Orthorhombic WIn2AsO8 from first principles

This crystal was modelled from MoIn2SbO8 (Cmmm) by replacing Mo by W, then replacing Sb by As.

We optimised the atoms and lattice with plane-wave r2SCAN in our DFT code, keeping the symmetry. For comparison we relaxed it with the hybrid HSE06 (our DFT code) and PBEsol (our DFT code).

Computing times, on virtual CPUs of a shared AMD EPYC server
Method | k-points | One run
r2SCAN (our DFT code) | 7×7×5 | 71 s on 1 CPU
PBEsol (our DFT code) | 7×7×5 | 36 s on 1 CPU
TPSS (VASP) | 7×7×5 | not given
MS1 (VASP) | 7×7×5 | not given
HSE06 (our DFT code) | 7×7×5 | 61 s on 6 CPUs
One run is the wall time to compute the 12-atom cell from scratch, at fixed geometry with those k-points, plus any analysis of its bands, orbitals and charges, which differs between methods.

HSE06 tends to make a metal's bands too wide and its moments too large, so a GGA is often nearer to measurement. The density of states is a broadened average over interpolated bands, and can be 20% or more from the value at the Fermi level itself.

Formation energy (eV/atom): r2SCAN gives −1.766, HSE06 gives −1.569, PBEsol gives −1.651
Volume per atom (Å³): r2SCAN gives 11.69, HSE06 gives 11.61, PBEsol gives 11.78
Bulk modulus (GPa): PBEsol gives 162
Density of states within 0.4 eV of E_F (states/eV per atom): r2SCAN gives 0.12, HSE06 gives 0.10, PBEsol gives 0.10
Shear modulus (GPa): PBEsol gives 80
Debye temperature from elasticity (K): PBEsol gives 484

It has no band gap in r2SCAN, and the states at the Fermi level are mainly W d and O p. It has none in HSE06 either.

At 0 K, r2SCAN finds it unstable, with imaginary vibration at the zone centre (down to 31i cm⁻¹), though HSE06 finds no imaginary vibration at the zone centre.

data_WIn2AsO8
_symmetry_space_group_name_H-M 'Cmmm'
_symmetry_Int_Tables_number 65
_cell_length_a 6.596
_cell_length_b 6.853
_cell_length_c 6.207
_cell_angle_alpha 90
_cell_angle_beta 90
_cell_angle_gamma 90
loop_
_atom_site_label
_atom_site_fract_x
_atom_site_fract_y
_atom_site_fract_z
O1 0.2123 0 0
O2 0.2207 0 0.5
O3 0 0.3227 0.251
W1 0 0.5 0
In1 0 0 0.2549
As1 0 0.5 0.5